AuCu3Sn4 (P2/m)

The starting structure is that of SnCu (P6_3/mmc), with 1/4 of the Cu replaced by Au in one ordered arrangement.

How was it computed?
The geometry is from PBE (VASP, 500 eV cutoff) under symmetry constraints. Values from the machine-learned potential SevenNet-0 follow a separate relaxation.

Computing times, on virtual CPUs of a shared server
Method | k-points | One run
PBE (VASP) | 8×9×5 | 3.5 min on 16 CPUs
SevenNet-0 | n/a | under 1 s on 1 CPU
One run is the wall time to compute the 8-atom cell from scratch, at fixed geometry with those k-points, plus any analysis of its bands, orbitals and charges, which differs between methods.

The density of states is a broadened average over interpolated bands, and can be 20% or more from the value at the Fermi level itself. The k-mesh alone can make changes of about 3% in the density of states, so its trend here is hardly resolved.

Where are the atoms?
{"space_group": "P2/m (No. 10)", "abc_angstrom": [5.222, 4.276, 7.347], "angles": [90, 90.27, 90], "sites": [["Cu", "1d", 0.5, 0, 0], ["Cu", "1f", 0, 0.5, 0.5], ["Cu", "1h", 0.5, 0.5, 0.5], ["Sn", "2m", 0.2497, 0, 0.3457], ["Sn", "2n", 0.7309, 0.5, 0.1739], ["Au", "1a", 0, 0, 0]]}

What is known of its stability?
At 0 K, SevenNet-0 finds no imaginary vibration in a supercell of 32 atoms.

What does the calculation predict?
Property | PBE | SevenNet-0
Formation energy (eV/atom) | −0.064 | −0.072
Volume per atom (Å³) | 20.51 | 20.37
Bulk modulus (GPa) | n/a | 81
Density of states at E_F (states/eV per atom) | 0.35 | n/a

It has no band gap in PBE.